Crystal record: InAu3Se2 (Pmma)

This crystal was modelled from InCu3O2 (Pmma; itself made from Cu2O by substitution) by replacing Cu by Au, then replacing O by Se.

Structure relaxed by PBEsol in the program Quantum ESPRESSO.

Computing times, on virtual CPUs of a shared Intel Xeon server
Method | k-points | One run
PBEsol (Quantum ESPRESSO) | 4×5×6 | 2.1 min on 16 CPUs
r2SCAN+D3(BJ) (VASP) | 4×5×6 | not given
HSE06+D3(BJ) (VASP) | 2×3×3 | not given
One run is the wall time to compute the 12-atom cell from scratch, at fixed geometry with those k-points, plus any analysis of its bands, orbitals and charges, which differs between methods.

An atom moved by 1.0 Å as the cell relaxed, so its bonds may not be those that it was built with. The cell's proportions changed by 38% as it relaxed. A machine-learned potential finds that this structure, once disturbed, distorts and gains at least 15 meV per atom. The density of states is a broadened average over interpolated bands, and can be 20% or more from the value at the Fermi level itself. A review of the runs doubts the density of states, as the average over energy may be far from the value at the Fermi level itself, and can even change the other way.

The crystal is orthorhombic (Pmma). Its primitive cell in POSCAR format:
InAu3Se2
1.0
0 10.112 0
0 0 5.57
5.7622 0 0
Se Au In
4 6 2
Direct
0.75 0 0.679
0.25 0 0.321
0.25 0.5 0.0187
0.75 0.5 0.9813
0.75 0.7506 0.3331
0.75 0.2494 0.3331
0 0.5 0
0.25 0.2494 0.6669
0.25 0.7506 0.6669
0.5 0.5 0
0.5 0 0
0 0 0

Property | PBEsol
Formation energy (eV/atom) | 0.076
Volume per atom (Å³) | 27.05
Density of states within 0.4 eV of E_F (states/eV per atom) | 0.27

It has no band gap in PBEsol. The machine-learned potential MACE-MPA-0 has no result, as it relaxes the crystal to another structure.

In PBEsol it is unstable against its elements.